Relaxed structures: IrCo2Ni

In IrCo2Ni, every Co atom was replaced by Cu or Ag. Each began in the structure of IrCo2Ni, and the atoms and the lattice relaxed within its symmetry.

IrCo2Ni (I4/mmm), relaxed in PBEsol (VASP):
{"group": "I4/mmm", "cell": {"a": 3.529, "c": 7.106}, "sites": [["Co", "4d", 0, 0.5, 0.25], ["Ir", "2b", 0, 0, 0.5], ["Ni", "2a", 0, 0, 0]]}

IrAg2Ni (I4/mmm), spin-polarized, relaxed in PBEsol (VASP):
{"group": "I4/mmm", "cell": {"a": 3.764, "c": 8.14}, "sites": [["Ag", "4d", 0, 0.5, 0.25], ["Ir", "2b", 0, 0, 0.5], ["Ni", "2a", 0, 0, 0]]}

IrAg2Ni (I4/mmm), held on the lattice of IrCo2Ni, spin-polarized, relaxed in r2SCAN (VASP):
{"group": "I4/mmm", "cell": {"a": 3.543, "c": 7.137}, "sites": [["Ag", "4d", 0, 0.5, 0.25], ["Ir", "2b", 0, 0, 0.5], ["Ni", "2a", 0, 0, 0]]}

IrAg2Ni (I4/mmm), held on the lattice of IrCo2Ni, spin-polarized, relaxed in PBEsol (VASP):
{"group": "I4/mmm", "cell": {"a": 3.529, "c": 7.106}, "sites": [["Ag", "4d", 0, 0.5, 0.25], ["Ir", "2b", 0, 0, 0.5], ["Ni", "2a", 0, 0, 0]]}
